FeCo2In4 (I4/mmm)

This crystal was derived from FeCo2Al4 (I4/mmm) by replacing Al by In.

Method
We optimised the atoms and lattice with plane-wave PBEsol, keeping the symmetry. For comparison we relaxed it with the machine-learned potential MACE-MPA-0 and r2SCAN.

Computing times, on virtual CPUs of a shared AMD EPYC server
Method | k-points | One run
PBEsol | 9×9×9 | 93 s on 1 CPU
r2SCAN | 9×9×9 | 1.7 min on 1 CPU
MACE-MPA-0 | n/a | under 1 s on 1 CPU
PBEsol+DMFT (w2dynamics) | 10×10×10 | not given
One run is the wall time to compute the 7-atom cell from scratch, at fixed geometry with those k-points, plus any analysis of its bands, orbitals and charges, which differs between methods. DMFT's k-points and times are for primitive cells, which can have fewer atoms, and one run covers its bands and all the iterations of its loop.

The density of states is a broadened average over interpolated bands, and can be 20% or more from the value at the Fermi level itself. Bulk FeCo2In4 was computed with parallel spins. At its relaxed geometry under PBEsol, the lower of two antiparallel starts ends about 40 meV per magnetic atom higher, and no other order was tried.

Structure
The crystal is tetragonal (I4/mmm). Its primitive cell in extended XYZ format, in Å:
7
Lattice="-3.0635 3.0635 3.1022 3.0635 -3.0635 3.1022 3.0635 3.0635 -3.1022" pbc="T T T"
In 1.532 1.532 1.551
In -1.532 1.532 1.551
In 1.532 1.532 -1.551
In 1.532 -1.532 1.551
Fe 0 0 0
Co 0 3.064 0
Co 3.064 0 0

Stability
At 0 K, PBEsol finds no imaginary vibration at the zone centre. In PBEsol it is unstable against its elements.

Properties
Formation energy (eV/atom): MACE-MPA-0 gives 0.154
Spin moment per atom (μB): r2SCAN gives 0.65
Volume per atom (Å³): MACE-MPA-0 gives 17.47
Bulk modulus (GPa): MACE-MPA-0 gives 94
Density of states at E_F (states/eV per atom): r2SCAN gives 0.62

The hybrid HSE06 in a DFT program has no result, as its electronic state failed the program's own checks. Dynamical mean-field theory (PBEsol+DMFT in w2dynamics; U = 7.3 eV and J = 0.88 eV on Co d; U = 6.6 eV and J = 0.82 eV on Fe d) describes the paramagnet at 600 K. Such results depend on U and J. The paramagnet is a Fermi liquid. It has a mass enhancement of 1.9 and unscreened d moments of up to 1.0 μB.